Relaxed structures: HoBi

Shear strain was applied to HoBi between [110] and [001]. The strain is the decrease of the right angle between them, in hundredths of a radian. Only the atoms relaxed in the strained cells.

HoBi (Fm-3m), spin-polarized, relaxed in rev-vdW-DF2+U (VASP):
{"group": "Fm-3m", "cell": {"a": 6.34}, "sites": [["Bi", "4b", 0, 0, 0.5], ["Ho", "4a", 0, 0, 0]]}

HoBi (Fm-3m), +1.5% shear strain between [110] and [001], spin-polarized, relaxed in PBEsol (our DFT code):
{"group": "C2/m", "cell": {"a": 7.637, "b": 4.441, "c": 4.441, "beta": 124.69}, "sites": [["Bi", "2d", 0, 0.5, 0.5], ["Ho", "2a", 0, 0, 0]]}

HoBi (Fm-3m), +3% shear strain between [110] and [001], spin-polarized, relaxed in PBEsol (our DFT code):
{"group": "C2/m", "cell": {"a": 7.583, "b": 4.441, "c": 4.441, "beta": 124.11}, "sites": [["Bi", "2d", 0, 0.5, 0.5], ["Ho", "2a", 0, 0, 0]]}

HoBi (Fm-3m), +4.5% shear strain between [110] and [001], spin-polarized, relaxed in PBEsol (our DFT code):
{"group": "C2/m", "cell": {"a": 7.529, "b": 4.441, "c": 4.442, "beta": 123.54}, "sites": [["Bi", "2d", 0, 0.5, 0.5], ["Ho", "2a", 0, 0, 0]]}
